Computed properties of Sn2Si5 (R3m)

This crystal was built from Ge2Si5 (R3m; itself made from Si by substitution) by replacing Ge by Sn.

PBEsol: plane-wave DFT (VASP), gave the structure
PET-OMAD-S: machine-learned potential, relaxed for itself

Computing times, on virtual CPUs of a shared server
Method | k-points | One run
PBEsol (VASP) | 9×9×9 | 3.5 min on 16 CPUs
r2SCAN+rVV10 (VASP) | 9×9×9 | 20 min on 8 CPUs
PET-OMAD-S | n/a | under 1 s on 1 CPU
One run is the wall time to compute the 14-atom cell from scratch, at fixed geometry with those k-points, plus any analysis of its bands, orbitals and charges, which differs between methods.

A machine-learned potential finds that this structure, once disturbed, distorts and gains at least 8 meV per atom. The density of states is a broadened average over interpolated bands, and can be 20% or more from the value at the Fermi level itself.

Formation energy (eV/atom): PBEsol gives 0.151, PET-OMAD-S gives 0.142
Volume per atom (Å³): PBEsol gives 23.63, PET-OMAD-S gives 23.60
Bulk modulus (GPa): PET-OMAD-S gives 68
Density of states within 0.4 eV of E_F (states/eV per atom): PBEsol gives 0.15

It has no band gap in PBEsol, and the states at the Fermi level are mainly Sn p, Si s and Si p.

At 0 K, PET-OMAD-S finds a vibration that is very soft or unstable. In PBEsol it is unstable against its elements.

data_Sn2Si5
_symmetry_space_group_name_H-M 'R3m'
_symmetry_Int_Tables_number 160
_cell_length_a 4.033
_cell_length_b 4.033
_cell_length_c 70.452
_cell_angle_alpha 90
_cell_angle_beta 90
_cell_angle_gamma 120
loop_
_atom_site_label
_atom_site_fract_x
_atom_site_fract_y
_atom_site_fract_z
Si1 0 0 0.0366
Si2 0 0 0.7464
Si3 0 0 0.0699
Si4 0 0 0.1822
Si5 0 0 0.5059
Si6 0 0 0.8921
Si7 0 0 0.2156
Si8 0 0 0.9253
Si9 0 0 0.3192
Si10 0 0 0.6426
Sn1 0 0 0.3561
Sn2 0 0 0.4693
Sn3 0 0 0.783
Sn4 0 0 0.6058